Relaxed structures: Hf2Zr2N3

One point defect at a time was put into Hf2Zr2N3: N vacancy (next to 6 Zr); N vacancy (next to 3 Hf and 3 Zr). The perfect cell has 28 atoms. Its lattice was held, and the atoms relaxed.

A neutral N vacancy (next to 6 Zr) in Hf2Zr2N3 (R3m), 28-atom cell, relaxed in PBE (VASP):
{"group": "R3m", "cell": {"a": 6.435, "c": 31.903}, "sites": [["Hf", "3a", 0, 0, 0.1245], ["Hf", "3a", 0, 0, 0.875], ["Hf", "9b", 0.0002, 0.5001, 0.1262], ["Hf", "9b", 0.0017, 0.5009, 0.8747], ["N", "3a", 0, 0, 0.498], ["N", "3a", 0, 0, 0.5838], ["N", "9b", 0, 0.5, 0.0003], ["N", "9b", 0.167, 0.334, 0.8317], ["N", "9b", 0.1675, 0.335, 0.9171], ["Zr", "3a", 0, 0, 0.2943], ["Zr", "3a", 0, 0, 0.7084], ["Zr", "9b", 0.0073, 0.5037, 0.2924], ["Zr", "9b", 0.1681, 0.3361, 0.0427]]}

A neutral N vacancy (next to 3 Hf and 3 Zr) in Hf2Zr2N3 (R3m), 28-atom cell, relaxed in PBE (VASP):
{"group": "R3m", "cell": {"a": 6.435, "c": 31.903}, "sites": [["Hf", "3a", 0, 0, 0.3754], ["Hf", "3a", 0, 0, 0.6259], ["Hf", "9b", 0.0011, 0.5006, 0.6263], ["Hf", "9b", 0.0052, 0.5026, 0.374], ["N", "3a", 0, 0, 0.0007], ["N", "3a", 0, 0, 0.5002], ["N", "9b", 0.0008, 0.5004, 0.5], ["N", "9b", 0.1669, 0.3339, 0.3313], ["N", "9b", 0.1678, 0.3356, 0.4171], ["Zr", "3a", 0, 0, 0.2077], ["Zr", "3a", 0, 0, 0.7934], ["Zr", "9b", 0, 0.5, 0.2087], ["Zr", "9b", 0.1701, 0.3403, 0.1268]]}
